Relaxed structures: LiC12

In a sheet of LiC12, every Li atom was replaced by Ag, Cd or Au. Each began in the structure of LiC12, and the atoms and the in-plane lattice relaxed within its symmetry.

A sheet of LiC12, relaxed in PBEsol (Quantum ESPRESSO):
13
Lattice="4.2842 0 0 -2.1421 3.7102 0 0 0 16.6993" pbc="T T F"
C 1.428 0 6.481
C 2.856 0 6.481
C -0.714 1.237 6.481
C 0.714 1.237 6.481
C -1.428 2.474 6.481
C 1.428 2.474 6.481
Li 0 0 8.35
C 1.428 0 10.218
C 2.856 0 10.218
C -0.714 1.237 10.218
C 0.714 1.237 10.218
C -1.428 2.474 10.218
C 1.428 2.474 10.218

A sheet of AgC12, unstable to distortion according to a learned potential, relaxed in PBEsol (Quantum ESPRESSO):
13
Lattice="4.2552 0 0 -2.1276 3.6851 0 0 0 16.6726" pbc="T T F"
C 1.419 0 5.382
C 2.836 0 5.382
C -0.709 1.229 5.382
C 0.709 1.229 5.382
C -1.418 2.456 5.382
C 1.418 2.456 5.382
Ag 0 0 8.336
C 1.419 0 11.29
C 2.836 0 11.29
C -0.709 1.229 11.29
C 0.709 1.229 11.29
C -1.418 2.456 11.29
C 1.418 2.456 11.29

A sheet of CdC12, relaxed in PBEsol (Quantum ESPRESSO):
13
Lattice="4.2565 0 0 -2.1282 3.6862 0 0 0 16.7039" pbc="T T F"
C 1.419 0 4.669
C 2.838 0 4.669
C -0.709 1.229 4.669
C 0.709 1.229 4.669
C -1.419 2.458 4.669
C 1.419 2.458 4.669
Cd 0 0 8.352
C 1.419 0 12.035
C 2.838 0 12.035
C -0.709 1.229 12.035
C 0.709 1.229 12.035
C -1.419 2.458 12.035
C 1.419 2.458 12.035

A sheet of AuC12, unstable to distortion according to a learned potential, relaxed in PBEsol (Quantum ESPRESSO):
13
Lattice="4.2499 0 0 -2.1249 3.6805 0 0 0 16.6726" pbc="T T F"
C 1.417 0 5.289
C 2.833 0 5.289
C -0.709 1.227 5.289
C 0.709 1.227 5.289
C -1.416 2.453 5.289
C 1.416 2.453 5.289
Au 0 0 8.336
C 1.417 0 11.383
C 2.833 0 11.383
C -0.709 1.227 11.383
C 0.709 1.227 11.383
C -1.416 2.453 11.383
C 1.416 2.453 11.383
